Magnetic moments of Re12Co12Al5 (I-43m)

The starting structure is that of Re24Al5 (I-43m), with the Re on one of its sites replaced by Co.

Method
VASP relaxed the atoms and the lattice in PBE, with PBE PAW potentials (Al, Co, Re), a 520 eV cutoff, Gaussian smearing of 0.1 eV and 4×4×4 k-points along the computed cell's own vectors. The spins are collinear and spin–orbit coupling is left out, so no moment has an orbital part. An atom's moment is the part within a sphere round it, so the atoms' moments needn't add up to the cell's. In a test, such moments on V to Ni lay typically 0.2 to 0.4 μB from measured ordered moments. In a test, a search of spin orders like the one below ended with antiparallel spins for three in four known antiferromagnets, and with parallel ones for seven in eight ferromagnets.

Computing times, on virtual CPUs of a shared Intel Xeon server
Method | k-points | Work | Runs | Total CPU time
PBE (VASP) | 4×4×4 | 1 cell of 29 atoms, relaxed | 4 | 6.4 h
A total includes any relaxation, mostly from another method's geometry, and further runs for band edges, spin states, other properties or references, whose cells and meshes can differ.

The PBE formation energy is against the pure elements, each relaxed by the same method, and has no fitted corrections. In a test on known compounds, such values lay typically 0.05 eV per atom from measured enthalpies, and over 0.18 in one case of ten. It doesn't show whether the crystal is stable against other compounds.

Structure
The crystal is cubic, I-43m (No. 217), with a = 9.214 Å. These and the sites are of the conventional cell, and the computed one has 29 atoms.

Element | Site | Position | Spin moment in PBE (μB)
Al | 2a | 0, 0, 0 | −0.01
Al | 8c | 0.1807, 0.1807, 0.1807 | 0.00
Co | 24g | 0.1445, 0.1445, 0.4591 | 0.74
Re | 24g | 0.0930, 0.0930, 0.7085 | −0.05

Results
Net spin moment of the 29-atom cell: PBE gives 8.07 μB
Formation energy: PBE gives 0.002 eV/atom
Volume: PBE gives 13.49 Å³ per atom

In PBE the state given has parallel spins, and no gap or one of under 0.1 eV. Its spins started with sizes of 2.5 μB on Co. The crystal was first relaxed from a start with parallel spins, and two other patterns of signs were then tried at that geometry. The first state is the one given. The nearest other had antiparallel spins that cancel, and lay 8 meV per atom of Co above it. So small a difference leaves the true order open. The relaxation kept the symmetry of the atoms and their starting spins. Any distortions of under 0.02 Å were then averaged out.